Sr3Zn2Sn2 (Immm)

The starting structure is a calculated one from the Alexandria database (agm005555149).

We optimised the atoms and lattice with plane-wave r2SCAN in our DFT code, keeping the symmetry. We then ran the hybrid HSE06 (our DFT code) on the result. For comparison we relaxed it with PBEsol (our DFT code) and the machine-learned potential PET-OMat-S.

Computing times, on virtual CPUs of a shared AMD EPYC server
Method | k-points | One run
r2SCAN (our DFT code) | 8×8×8 | 2.1 min on 1 CPU
r2SCAN (VASP) | 8×8×8 | not given
PBEsol (our DFT code) | 8×8×8 | 76 s on 1 CPU
r2SCAN (our DFT code, second run) | 8×8×8 | 96 s on 1 CPU
HSE06 (our DFT code) | 8×8×8 | 45 s on 16 CPUs
PET-OMat-S | n/a | under 1 s on 1 CPU
One run is the wall time to compute the 7-atom cell from scratch, at fixed geometry with those k-points, plus any analysis of its bands, orbitals and charges, which differs between methods.

HSE06 tends to make a metal's bands too wide and its moments too large, so a GGA is often nearer to measurement. The density of states is a broadened average over interpolated bands, and can be 20% or more from the value at the Fermi level itself.

The crystal is orthorhombic, Immm (No. 71), with a = 4.600 Å, b = 4.880 Å, c = 19.321 Å. Its sites are Zn 4i (0, 0, 0.4361); Sr 2a (0, 0, 0), 4j (1/2, 0, 0.1817); Sn 4j (0, 1/2, 0.1362).

Property | Method and value
Formation energy (eV/atom) | r2SCAN gives −0.601, PBEsol gives −0.524, PET-OMat-S gives −0.503
Volume per atom (Å³) | r2SCAN gives 30.98, PBEsol gives 29.95, PET-OMat-S gives 31.57
Bulk modulus (GPa) | PBEsol gives 38, PET-OMat-S gives 33
Density of states at E_F (states/eV per atom) | r2SCAN gives 0.41, HSE06 gives 0.34, PBEsol gives 0.48
Shear modulus (GPa) | PBEsol gives 24, PET-OMat-S gives 19
Debye temperature from elasticity (K) | PBEsol gives 233, PET-OMat-S gives 208
Highest phonon at Γ (cm⁻¹) | PBEsol gives 205, PET-OMat-S gives 188

It has no band gap in r2SCAN. It has none in HSE06 either.

At 0 K, PBEsol finds no imaginary vibration at the zone centre.